Computed properties of Li3PTe4 (I-42m)

The starting structure is that of Li3PS4 (I-42m), with S replaced by Te.

The geometry is from PBE (VASP, 520 eV cutoff) under symmetry constraints. Single-point runs followed with the hybrid HSE06@PBE (GPAW) and r2SCAN (GPAW). Values from the machine-learned potential PET-OMAD-S follow a separate relaxation.

Computing times, on virtual CPUs of a shared server
Method | k-points | One run
PBE (VASP) | 7×7×7 | not given
r2SCAN (GPAW) | 7×7×7 | 4.6 min on 2 CPUs
HSE06@PBE (GPAW) | 3×3×3 | 64 s on 2 CPUs
PET-OMAD-S | n/a | under 1 s on 1 CPU
One run is the wall time to compute the 8-atom cell from scratch, at fixed geometry with those k-points, plus any analysis of its bands, orbitals and charges, which differs between methods.

The HSE06@PBE k-mesh misses a band edge, which was reached by a step of 0.43 eV along the PBE bands. Spin-orbit coupling is left out of the properties listed below, though the crystal holds Te. The formation energy's elemental references include orthorhombic P.

Band gap (eV): PBE gives 0.79, HSE06@PBE gives 1.50, r2SCAN gives 1.00
Formation energy (eV/atom): PBE gives −0.476, PET-OMAD-S gives −0.431
Volume per atom (Å³): PBE gives 30.01, PET-OMAD-S gives 28.54
Bulk modulus (GPa): PET-OMAD-S gives 22
Harmonic-mean electron mass (m_e): PBE gives 0.728
Harmonic-mean hole mass (m_e): PBE gives 0.73

In PBE the gap is indirect; the valence edge is mainly Te p; the conduction edge is mainly Te p and P s.

At 0 K, PET-OMAD-S finds no imaginary vibration in a supercell of 64 atoms.

The crystal is tetragonal (I-42m). Its primitive cell in POSCAR format:
Li3PTe4
1.0
-3.2733 3.2733 5.6009
3.2733 -3.2733 5.6009
3.2733 3.2733 -5.6009
Li P Te
3 1 4
Direct
0.5 0.5 0
0.75 0.25 0.5
0.25 0.75 0.5
0 0 0
0.6511 0.092 0
0.092 0.6511 0
0.3489 0.3489 0.4409
0.908 0.908 0.5591

Li has 4 Te at 2.70 to 2.96 Å.